Relaxed structures: MoWS4

In MoWS4 at 1 GPa, every Mo atom was replaced by V, Nb, Sn or Ta. Each began in the structure of MoWS4, and the atoms and the lattice relaxed at 1 GPa within its symmetry.

VWS4 (P-6m2), at 1 GPa, spin-polarized, relaxed in PBE+D3(BJ) (GPAW):
{"group": "P-6m2", "cell": {"a": 3.14, "c": 11.716}, "sites": [["S", "2g", 0, 0, 0.1346], ["S", "2i", "2/3", "1/3", 0.3734], ["V", "1b", 0, 0, 0.5], ["W", "1e", "2/3", "1/3", 0]]}

NbWS4 (P-6m2), at 1 GPa, relaxed in PBE+D3(BJ) (GPAW):
{"group": "P-6m2", "cell": {"a": 3.213, "c": 11.858}, "sites": [["Nb", "1b", 0, 0, 0.5], ["S", "2g", 0, 0, 0.1307], ["S", "2i", "2/3", "1/3", 0.3657], ["W", "1e", "2/3", "1/3", 0]]}

SnWS4 (P-6m2), at 1 GPa, relaxed in PBE+D3(BJ) (GPAW):
{"group": "P-6m2", "cell": {"a": 3.348, "c": 11.772}, "sites": [["S", "2g", 0, 0, 0.1281], ["S", "2i", "2/3", "1/3", 0.3604], ["Sn", "1b", 0, 0, 0.5], ["W", "1e", "2/3", "1/3", 0]]}

TaWS4 (P-6m2), at 1 GPa, relaxed in PBE+D3(BJ) (GPAW):
{"group": "P-6m2", "cell": {"a": 3.218, "c": 11.893}, "sites": [["S", "2g", 0, 0, 0.1302], ["S", "2i", "2/3", "1/3", 0.3659], ["Ta", "1b", 0, 0, 0.5], ["W", "1e", "2/3", "1/3", 0]]}
